Relaxed structures: ZrNbCGe

Films of ZrNbCGe with (11-20) faces were cut to different thicknesses. Each has the bulk's composition, and bare surfaces. The in-plane lattice was held at the bulk's, and all atoms relaxed.

The (11-20) surface of ZrNbCGe (P-3m1), 4.9 Å film, relaxed in r2SCAN:
24
Lattice="13.1037 0 0 0 5.7118 0 0 0 16.2557" pbc="T T F"
Zr 1.124 1.042 6.441
Zr 11.98 4.67 6.441
Ge 9.684 0.526 6.572
Nb 5.548 1.036 6.613
C 0 2.856 6.622
C 6.552 2.856 6.595
Nb 7.556 4.676 6.613
Ge 3.419 5.186 6.572
C 0 0 8.128
C 6.552 0 8.128
Ge 3.341 1.76 8.128
Zr 11.733 1.918 8.128
Nb 7.87 1.97 8.128
Nb 5.233 3.741 8.128
Zr 1.371 3.794 8.128
Ge 9.763 3.951 8.128
Nb 5.548 1.036 9.643
C 0 2.856 9.634
Nb 7.556 4.676 9.643
Ge 9.684 0.526 9.684
C 6.552 2.856 9.661
Ge 3.419 5.186 9.684
Zr 1.124 1.042 9.815
Zr 11.98 4.67 9.815

The (11-20) surface of ZrNbCGe (P-3m1), 4.9 Å film, relaxed in PBEsol:
24
Lattice="13.1249 0 0 0 5.6392 0 0 0 16.2557" pbc="T T F"
Zr 1.131 1.013 6.483
Zr 11.994 4.626 6.483
Nb 5.535 1.028 6.642
C 0 2.82 6.61
C 6.562 2.82 6.578
Nb 7.59 4.611 6.642
Ge 9.722 0.562 6.695
Ge 3.403 5.077 6.695
C 0 0 8.128
C 6.562 0 8.128
Ge 3.345 1.801 8.128
Nb 7.833 1.925 8.128
Zr 11.789 1.898 8.128
Zr 1.335 3.741 8.128
Nb 5.292 3.714 8.128
Ge 9.78 3.839 8.128
Ge 9.722 0.562 9.561
Nb 5.535 1.028 9.613
C 0 2.82 9.646
Nb 7.59 4.611 9.613
Ge 3.403 5.077 9.561
C 6.562 2.82 9.677
Zr 1.131 1.013 9.773
Zr 11.994 4.626 9.773

The (11-20) surface of ZrNbCGe (P-3m1), 6.5 Å film, relaxed in r2SCAN:
32
Lattice="13.1037 0 0 0 5.7118 0 0 0 17.8836" pbc="T T F"
Zr 1.165 1.058 6.404
Zr 11.939 4.654 6.404
Ge 9.678 0.539 6.527
Ge 3.426 5.172 6.527
Nb 5.527 1.025 6.616
C 0 2.856 6.622
C 6.552 2.856 6.635
Nb 7.577 4.687 6.616
Ge 3.362 1.831 7.924
Ge 9.742 3.881 7.924
C 0 0 8.031
Nb 7.8 1.915 8.137
Zr 11.764 1.892 8.074
Zr 1.339 3.82 8.074
Nb 5.304 3.796 8.137
C 6.552 0 8.174
Nb 5.304 0.94 9.746
C 6.552 2.856 9.709
Nb 7.8 4.771 9.746
Zr 1.339 0.964 9.81
Zr 11.764 4.748 9.81
C 0 2.856 9.853
Ge 9.742 1.025 9.959
Ge 3.362 4.687 9.959
C 6.552 0 11.249
C 0 0 11.262
Nb 7.577 1.831 11.267
Nb 5.527 3.881 11.267
Ge 3.426 2.317 11.357
Ge 9.678 3.395 11.357
Zr 11.939 1.798 11.479
Zr 1.165 3.914 11.479

The (11-20) surface of ZrNbCGe (P-3m1), 6.5 Å film, relaxed in PBEsol:
32
Lattice="13.1249 0 0 0 5.6392 0 0 0 17.8836" pbc="T T F"
Zr 1.176 1.037 6.449
Zr 11.949 4.603 6.449
Ge 9.704 0.572 6.621
Nb 5.518 1.011 6.643
C 0 2.82 6.618
C 6.562 2.82 6.644
Nb 7.607 4.628 6.643
Ge 3.421 5.067 6.621
Ge 3.369 1.838 7.946
Ge 9.756 3.802 7.946
C 0 0 8.05
Zr 11.811 1.876 8.102
Zr 1.314 3.763 8.102
C 6.562 0 8.175
Nb 7.791 1.886 8.155
Nb 5.334 3.754 8.155
Nb 5.334 0.934 9.728
C 6.562 2.82 9.708
Nb 7.791 4.705 9.728
Zr 1.314 0.944 9.782
C 0 2.82 9.833
Zr 11.811 4.695 9.782
Ge 9.756 0.982 9.938
Ge 3.369 4.657 9.938
C 6.562 0 11.24
Nb 7.607 1.809 11.24
Nb 5.518 3.83 11.24
C 0 0 11.266
Ge 3.421 2.248 11.262
Ge 9.704 3.392 11.262
Zr 11.949 1.783 11.435
Zr 1.176 3.856 11.435

The (11-20) surface of ZrNbCGe (P-3m1), 8.1 Å film, relaxed in r2SCAN:
40
Lattice="13.1037 0 0 0 5.7118 0 0 0 19.5114" pbc="T T F"
Zr 1.169 1.049 6.417
Zr 11.934 4.663 6.417
Ge 9.672 0.539 6.607
Nb 5.536 1.038 6.623
C 0 2.856 6.564
C 6.552 2.856 6.618
Nb 7.568 4.674 6.623
Ge 3.432 5.173 6.607
C 0 0 8.023
Ge 3.375 1.848 7.954
Zr 11.772 1.905 8.045
Zr 1.331 3.807 8.045
Ge 9.729 3.864 7.954
Nb 7.802 1.917 8.134
Nb 5.302 3.794 8.134
C 6.552 0 8.174
Ge 9.713 0.898 9.756
Zr 1.244 0.959 9.756
Nb 5.407 0.953 9.756
C 0 2.856 9.756
C 6.552 2.856 9.756
Ge 3.391 4.814 9.756
Nb 7.696 4.759 9.756
Zr 11.86 4.753 9.756
C 6.552 0 11.337
Nb 7.802 1.917 11.377
Nb 5.302 3.794 11.377
C 0 0 11.489
Zr 11.772 1.905 11.466
Zr 1.331 3.807 11.466
Ge 3.375 1.848 11.558
Ge 9.729 3.864 11.558
Ge 9.672 0.539 12.904
Nb 5.536 1.038 12.889
C 0 2.856 12.948
C 6.552 2.856 12.894
Nb 7.568 4.674 12.889
Ge 3.432 5.173 12.904
Zr 1.169 1.049 13.094
Zr 11.934 4.663 13.094

The (11-20) surface of ZrNbCGe (P-3m1), 8.1 Å film, relaxed in PBEsol:
40
Lattice="13.1249 0 0 0 5.6392 0 0 0 19.5114" pbc="T T F"
Zr 1.177 1.025 6.467
Zr 11.948 4.614 6.467
C 0 2.82 6.582
C 6.562 2.82 6.642
Ge 9.697 0.572 6.693
Nb 5.524 1.026 6.671
Nb 7.601 4.613 6.671
Ge 3.428 5.068 6.693
C 0 0 8.043
Ge 3.374 1.844 7.993
Ge 9.751 3.795 7.993
Zr 11.814 1.881 8.071
Zr 1.311 3.758 8.071
C 6.562 0 8.188
Nb 7.797 1.893 8.164
Nb 5.328 3.746 8.164
Zr 1.237 0.945 9.756
Nb 5.414 0.945 9.756
Ge 9.743 0.878 9.756
C 0 2.82 9.756
C 6.562 2.82 9.756
Nb 7.711 4.694 9.756
Zr 11.887 4.694 9.756
Ge 3.382 4.761 9.756
C 6.562 0 11.323
Nb 7.797 1.893 11.347
Nb 5.328 3.746 11.347
Zr 11.814 1.881 11.441
Zr 1.311 3.758 11.441
C 0 0 11.469
Ge 3.374 1.844 11.518
Ge 9.751 3.795 11.518
Ge 9.697 0.572 12.819
Nb 5.524 1.026 12.841
Nb 7.601 4.613 12.841
Ge 3.428 5.068 12.819
C 0 2.82 12.93
C 6.562 2.82 12.869
Zr 1.177 1.025 13.044
Zr 11.948 4.614 13.044
